Relaxed structures: NaBeP

The amount of Al in NaBeP was varied, by putting it in place of one Be atom in cells of 36, 24 and 12 atoms. In each cell the atoms and the lattice relaxed.

Al substituting for Be in NaBeP (P-6m2), 8.33% Al, relaxed in r2SCAN (VASP):
{"group": "R32", "cell": {"a": 12.782, "c": 13.399}, "sites": [["Al", "3a", 0, 0, 0], ["Be", "6c", 0, 0, 0.3308], ["Be", "9d", 0, 0.4997, 0], ["Be", "18f", 0.0049, 0.5034, 0.3336], ["Na", "9e", 0, 0.3303, 0.5], ["Na", "9e", 0, 0.836, 0.5], ["Na", "18f", 0.001, 0.8293, 0.1706], ["P", "9d", 0, 0.1776, 0], ["P", "9d", 0, 0.6664, 0], ["P", "18f", 0.0011, 0.1664, 0.3324]]}

Al substituting for Be in NaBeP (P-6m2), 8.33% Al, relaxed in PBEsol (VASP):
{"group": "R32", "cell": {"a": 12.754, "c": 13.369}, "sites": [["Al", "3b", 0, 0, 0.5], ["Be", "6c", 0, 0, 0.1696], ["Be", "9e", 0, 0.4997, 0.5], ["Be", "18f", 0.005, 0.5036, 0.8336], ["Na", "9d", 0, 0.3301, 0], ["Na", "9d", 0, 0.8362, 0], ["Na", "18f", 0.0006, 0.8286, 0.6705], ["P", "9e", 0, 0.1784, 0.5], ["P", "9e", 0, 0.6664, 0.5], ["P", "18f", 0.0012, 0.1664, 0.8322]]}

Al substituting for Be in NaBeP (P-6m2), 12.5% Al, spin-polarized, relaxed in r2SCAN (VASP):
{"group": "P-6m2", "cell": {"a": 7.413, "c": 8.951}, "sites": [["Al", "1a", 0, 0, 0], ["Be", "1b", 0, 0, 0.5], ["Be", "3j", 0.5022, 0.0045, 0], ["Be", "3k", 0.0012, 0.5006, 0.5], ["Na", "2h", "1/3", "2/3", 0.259], ["Na", "6n", 0.3393, 0.1697, 0.2605], ["P", "1e", "2/3", "1/3", 0], ["P", "1f", "2/3", "1/3", 0.5], ["P", "3j", 0.1761, 0.3522, 0], ["P", "3k", 0.1668, 0.3337, 0.5]]}

Al substituting for Be in NaBeP (P-6m2), 12.5% Al, spin-polarized, relaxed in PBEsol (VASP):
{"group": "P-6m2", "cell": {"a": 7.397, "c": 8.926}, "sites": [["Al", "1a", 0, 0, 0], ["Be", "1b", 0, 0, 0.5], ["Be", "3j", 0.5024, 0.0049, 0], ["Be", "3k", 0.0011, 0.5005, 0.5], ["Na", "2h", "1/3", "2/3", 0.2595], ["Na", "6n", 0.3397, 0.1699, 0.2604], ["P", "1e", "2/3", "1/3", 0], ["P", "1f", "2/3", "1/3", 0.5], ["P", "3j", 0.1768, 0.3537, 0], ["P", "3k", 0.1668, 0.3336, 0.5]]}

Al substituting for Be in NaBeP (P-6m2), 25% Al, relaxed in r2SCAN (VASP):
12
Lattice="-1.873 -3.2442 4.491 1.873 3.2442 4.491 -7.4826 -0.0055 0" pbc="T T T"
Be -5.633 -1.103 2.246
Be -1.847 -1.097 2.246
P -5.515 1.021 2.246
P -1.974 1.018 2.246
Na -5.655 -3.223 4.5
Na -7.44 -0.03 4.491
Na -3.782 0.021 4.482
Na -5.567 3.214 4.491
Be -5.607 -1.058 6.737
Al -1.885 -1.074 6.737
P -5.604 1.073 6.737
P -1.869 1.2 6.737

Al substituting for Be in NaBeP (P-6m2), 25% Al, relaxed in PBEsol (VASP):
12
Lattice="-1.8704 -3.2396 4.4791 1.8704 3.2396 4.4791 -7.4667 -0.0086 0" pbc="T T T"
Be -5.627 -1.103 2.24
Be -1.84 -1.097 2.24
P -5.495 1.013 2.24
P -1.976 1.01 2.24
Na -5.647 -3.219 4.484
Na -7.421 -0.035 4.479
Na -3.777 0.021 4.474
Na -5.55 3.204 4.479
Be -5.599 -1.055 6.719
Al -1.882 -1.073 6.719
P -5.592 1.069 6.719
P -1.863 1.207 6.719
